Relaxed structures: NaScAg2Cl6

Biaxial strain was applied to NaScAg2Cl6 in the (0001) plane. Positive strain is tensile. The atoms and the rest of the lattice relaxed, so that the only stress is the imposed one.

NaScAg2Cl6 (R3), relaxed in LDA (CP2K):
{"group": "R3", "cell": {"a": 6.624, "c": 17.48}, "sites": [["Ag", "3a", 0, 0, 0.2902], ["Ag", "3a", 0, 0, 0.8003], ["Cl", "9b", 0.0117, 0.3677, 0.2383], ["Cl", "9b", 0.0397, 0.669, 0.0758], ["Na", "3a", 0, 0, 0.0022], ["Sc", "3a", 0, 0, 0.4951]]}

NaScAg2Cl6 (R3), -0.75% biaxial strain in the (0001) plane, relaxed in r2SCAN (our DFT code):
{"group": "R3", "cell": {"a": 6.719, "c": 18.264}, "sites": [["Ag", "3a", 0, 0, 0.2929], ["Ag", "3a", 0, 0, 0.7989], ["Cl", "9b", 0.0127, 0.3708, 0.2372], ["Cl", "9b", 0.0443, 0.6794, 0.0777], ["Na", "3a", 0, 0, 0.9987], ["Sc", "3a", 0, 0, 0.4946]]}

NaScAg2Cl6 (R3), -0.75% biaxial strain in the (0001) plane, relaxed in PBEsol (our DFT code):
{"group": "R3", "cell": {"a": 6.628, "c": 18.204}, "sites": [["Ag", "3a", 0, 0, 0.1961], ["Ag", "3a", 0, 0, 0.7035], ["Cl", "9b", 0.0027, 0.7049, 0.5901], ["Cl", "9b", 0.0306, 0.3467, 0.0974], ["Na", "3a", 0, 0, 0.0013], ["Sc", "3a", 0, 0, 0.5064]]}

NaScAg2Cl6 (R3), -0.75% biaxial strain in the (0001) plane, relaxed in LDA (CP2K):
{"group": "R3", "cell": {"a": 6.575, "c": 17.678}, "sites": [["Ag", "3a", 0, 0, 0.1985], ["Ag", "3a", 0, 0, 0.7073], ["Cl", "9b", 0.0046, 0.7058, 0.5906], ["Cl", "9b", 0.0335, 0.3451, 0.0956], ["Na", "3a", 0, 0, 0.9997], ["Sc", "3a", 0, 0, 0.5056]]}

NaScAg2Cl6 (R3), +0.75% biaxial strain in the (0001) plane, relaxed in r2SCAN (our DFT code):
{"group": "R3", "cell": {"a": 6.821, "c": 17.915}, "sites": [["Ag", "3a", 0, 0, 0.289], ["Ag", "3a", 0, 0, 0.7961], ["Cl", "9b", 0.0137, 0.3725, 0.2384], ["Cl", "9b", 0.0454, 0.6764, 0.0778], ["Na", "3a", 0, 0, 0.001], ["Sc", "3a", 0, 0, 0.4958]]}

NaScAg2Cl6 (R3), +0.75% biaxial strain in the (0001) plane, relaxed in PBEsol (our DFT code):
{"group": "R3", "cell": {"a": 6.728, "c": 17.851}, "sites": [["Ag", "3a", 0, 0, 0.2928], ["Ag", "3a", 0, 0, 0.8015], ["Cl", "9b", 0.0008, 0.7069, 0.4098], ["Cl", "9b", 0.0136, 0.3656, 0.2368], ["Na", "3a", 0, 0, 0.0014], ["Sc", "3a", 0, 0, 0.4947]]}

NaScAg2Cl6 (R3), +0.75% biaxial strain in the (0001) plane, relaxed in LDA (CP2K):
{"group": "R3", "cell": {"a": 6.675, "c": 17.281}, "sites": [["Ag", "3a", 0, 0, 0.2879], ["Ag", "3a", 0, 0, 0.7989], ["Cl", "9b", 0.0116, 0.3682, 0.2388], ["Cl", "9b", 0.0403, 0.6669, 0.0757], ["Na", "3a", 0, 0, 0.0042], ["Sc", "3a", 0, 0, 0.4957]]}

NaScAg2Cl6 (R3), +1.5% biaxial strain in the (0001) plane, relaxed in r2SCAN (our DFT code):
{"group": "R3", "cell": {"a": 6.871, "c": 17.746}, "sites": [["Ag", "3a", 0, 0, 0.2872], ["Ag", "3a", 0, 0, 0.7947], ["Cl", "9b", 0.0144, 0.3732, 0.2389], ["Cl", "9b", 0.0458, 0.6748, 0.0777], ["Na", "3a", 0, 0, 0.0021], ["Sc", "3a", 0, 0, 0.4962]]}

NaScAg2Cl6 (R3), +1.5% biaxial strain in the (0001) plane, relaxed in PBEsol (our DFT code):
{"group": "R3", "cell": {"a": 6.778, "c": 17.678}, "sites": [["Ag", "3a", 0, 0, 0.2003], ["Ag", "3a", 0, 0, 0.7089], ["Cl", "9b", 0.0328, 0.3473, 0.0961], ["Cl", "9b", 0.0422, 0.6687, 0.2568], ["Na", "3a", 0, 0, 0.9975], ["Sc", "3a", 0, 0, 0.5046]]}

NaScAg2Cl6 (R3), +1.5% biaxial strain in the (0001) plane, relaxed in LDA (CP2K):
{"group": "R3", "cell": {"a": 6.724, "c": 17.093}, "sites": [["Ag", "3a", 0, 0, 0.2027], ["Ag", "3a", 0, 0, 0.7142], ["Cl", "9b", 0.0351, 0.345, 0.0941], ["Cl", "9b", 0.0423, 0.6681, 0.2578], ["Na", "3a", 0, 0, 0.994], ["Sc", "3a", 0, 0, 0.5035]]}

NaScAg2Cl6 (R3), +1.5% biaxial strain in the (0001) plane, other dimensions held, relaxed in r2SCAN (our DFT code):
{"group": "R3", "cell": {"a": 6.871, "c": 18.086}, "sites": [["Ag", "3a", 0, 0, 0.2895], ["Ag", "3a", 0, 0, 0.7967], ["Cl", "9b", 0.0151, 0.3723, 0.2376], ["Cl", "9b", 0.0458, 0.6738, 0.078], ["Na", "3a", 0, 0, 0.0015], ["Sc", "3a", 0, 0, 0.4957]]}

NaScAg2Cl6 (R3), +1.5% biaxial strain in the (0001) plane, other dimensions held, relaxed in PBEsol (our DFT code):
{"group": "R3", "cell": {"a": 6.778, "c": 18.026}, "sites": [["Ag", "3a", 0, 0, 0.1983], ["Ag", "3a", 0, 0, 0.7069], ["Cl", "9b", 0.0318, 0.348, 0.0973], ["Cl", "9b", 0.0436, 0.6702, 0.2565], ["Na", "3a", 0, 0, 0.998], ["Sc", "3a", 0, 0, 0.5051]]}

NaScAg2Cl6 (R3), +1.5% biaxial strain in the (0001) plane, other dimensions held, relaxed in LDA (CP2K):
{"group": "R3", "cell": {"a": 6.724, "c": 17.477}, "sites": [["Ag", "3a", 0, 0, 0.2009], ["Ag", "3a", 0, 0, 0.7111], ["Cl", "9b", 0.0339, 0.346, 0.0955], ["Cl", "9b", 0.0432, 0.6689, 0.2573], ["Na", "3a", 0, 0, 0.9956], ["Sc", "3a", 0, 0, 0.5041]]}
